Relaxed structures: Ga2SnTe

A uniaxial stress strained Ga2SnTe along [100]. Positive strain is tensile. Indices refer to the conventional cell of the ordered crystal (I-42d). The atoms and the rest of the lattice relaxed, so that the only stress is the imposed one.

Ga2SnTe (I-42d), relaxed in PBEsol (VASP):
{"group": "I-42d", "cell": {"a": 6.171, "c": 12.422}, "sites": [["Ga", "8d", 0.2328, 0.75, 0.125], ["Sn", "4a", 0, 0, 0], ["Te", "4b", 0, 0, 0.5]]}

Ga2SnTe (I-42d), relaxed in vdW-DF2 (VASP):
{"group": "I-42d", "cell": {"a": 6.516, "c": 13.163}, "sites": [["Ga", "8d", 0.2299, 0.75, 0.125], ["Sn", "4a", 0, 0, 0], ["Te", "4b", 0, 0, 0.5]]}

Ga2SnTe (I-42d), -1.5% uniaxial strain along [100], relaxed in r2SCAN (VASP):
{"group": "I2_12_12_1", "cell": {"a": 6.1, "b": 6.228, "c": 12.545}, "sites": [["Ga", "4a", 0.2307, 0, 0.75], ["Ga", "4b", 0.25, 0.482, 0.5], ["Sn", "4c", 0, 0.25, 0.625], ["Te", "4c", 0, 0.25, 0.1246]]}

Ga2SnTe (I-42d), -1.5% uniaxial strain along [100], relaxed in PBEsol (VASP):
{"group": "I2_12_12_1", "cell": {"a": 6.079, "b": 6.205, "c": 12.49}, "sites": [["Ga", "4a", 0.2322, 0, 0.75], ["Ga", "4b", 0.25, 0.4832, 0.5], ["Sn", "4c", 0, 0.25, 0.625], ["Te", "4c", 0, 0.25, 0.1246]]}

Ga2SnTe (I-42d), -1.5% uniaxial strain along [100], relaxed in vdW-DF2 (VASP):
{"group": "I2_12_12_1", "cell": {"a": 6.417, "b": 6.551, "c": 13.223}, "sites": [["Ga", "4a", 0.2291, 0, 0.75], ["Ga", "4b", 0.25, 0.4805, 0.5], ["Sn", "4c", 0, 0.25, 0.625], ["Te", "4c", 0, 0.25, 0.1245]]}

Ga2SnTe (I-42d), +1.5% uniaxial strain along [100], relaxed in r2SCAN (VASP):
{"group": "I2_12_12_1", "cell": {"a": 6.16, "b": 6.286, "c": 12.439}, "sites": [["Ga", "4a", 0.2311, 0.5, 0.75], ["Ga", "4b", 0.25, 0.0181, 0.5], ["Sn", "4c", 0, 0.25, 0.6251], ["Te", "4c", 0, 0.25, 0.1245]]}

Ga2SnTe (I-42d), +1.5% uniaxial strain along [100], relaxed in PBEsol (VASP):
{"group": "I2_12_12_1", "cell": {"a": 6.136, "b": 6.264, "c": 12.37}, "sites": [["Ga", "4a", 0.2325, 0.5, 0.75], ["Ga", "4b", 0.25, 0.0168, 0.5], ["Sn", "4c", 0, 0.25, 0.6251], ["Te", "4c", 0, 0.25, 0.1245]]}

Ga2SnTe (I-42d), +1.5% uniaxial strain along [100], relaxed in vdW-DF2 (VASP):
{"group": "I2_12_12_1", "cell": {"a": 6.482, "b": 6.613, "c": 13.111}, "sites": [["Ga", "4a", 0.2294, 0.5, 0.75], ["Ga", "4b", 0.25, 0.0192, 0.5], ["Sn", "4c", 0, 0.25, 0.625], ["Te", "4c", 0, 0.25, 0.1245]]}

Ga2SnTe (I-42d), +3% uniaxial strain along [100], relaxed in r2SCAN (VASP):
{"group": "I2_12_12_1", "cell": {"a": 6.127, "b": 6.379, "c": 12.396}, "sites": [["Ga", "4a", 0.2306, 0.5, 0.75], ["Ga", "4b", 0.25, 0.0181, 0.5], ["Sn", "4c", 0, 0.25, 0.6253], ["Te", "4c", 0, 0.25, 0.124]]}

Ga2SnTe (I-42d), +3% uniaxial strain along [100], relaxed in PBEsol (VASP):
{"group": "I2_12_12_1", "cell": {"a": 6.101, "b": 6.356, "c": 12.323}, "sites": [["Ga", "4a", 0.2321, 0.5, 0.75], ["Ga", "4b", 0.25, 0.0164, 0.5], ["Sn", "4c", 0, 0.25, 0.6252], ["Te", "4c", 0, 0.25, 0.1241]]}

Ga2SnTe (I-42d), +3% uniaxial strain along [100], relaxed in vdW-DF2 (VASP):
{"group": "I2_12_12_1", "cell": {"a": 6.45, "b": 6.711, "c": 13.063}, "sites": [["Ga", "4a", 0.2289, 0.5, 0.75], ["Ga", "4b", 0.25, 0.0183, 0.5], ["Sn", "4c", 0, 0.25, 0.625], ["Te", "4c", 0, 0.25, 0.1241]]}

Ga2SnTe (I-42d), +3% uniaxial strain along [100], other dimensions held, relaxed in r2SCAN (VASP):
{"group": "I2_12_12_1", "cell": {"a": 6.193, "b": 6.379, "c": 12.49}, "sites": [["Ga", "4a", 0.2306, 0.5, 0.75], ["Ga", "4b", 0.25, 0.0189, 0.5], ["Sn", "4c", 0, 0.25, 0.6253], ["Te", "4c", 0, 0.25, 0.1242]]}

Ga2SnTe (I-42d), +3% uniaxial strain along [100], other dimensions held, relaxed in PBEsol (VASP):
{"group": "I2_12_12_1", "cell": {"a": 6.171, "b": 6.356, "c": 12.423}, "sites": [["Ga", "4a", 0.2318, 0.5, 0.75], ["Ga", "4b", 0.25, 0.0169, 0.5], ["Sn", "4c", 0, 0.25, 0.6251], ["Te", "4c", 0, 0.25, 0.1243]]}

Ga2SnTe (I-42d), +3% uniaxial strain along [100], other dimensions held, relaxed in vdW-DF2 (VASP):
{"group": "I2_12_12_1", "cell": {"a": 6.515, "b": 6.711, "c": 13.163}, "sites": [["Ga", "4a", 0.2291, 0.5, 0.75], ["Ga", "4b", 0.25, 0.0188, 0.5], ["Sn", "4c", 0, 0.25, 0.625], ["Te", "4c", 0, 0.25, 0.1243]]}
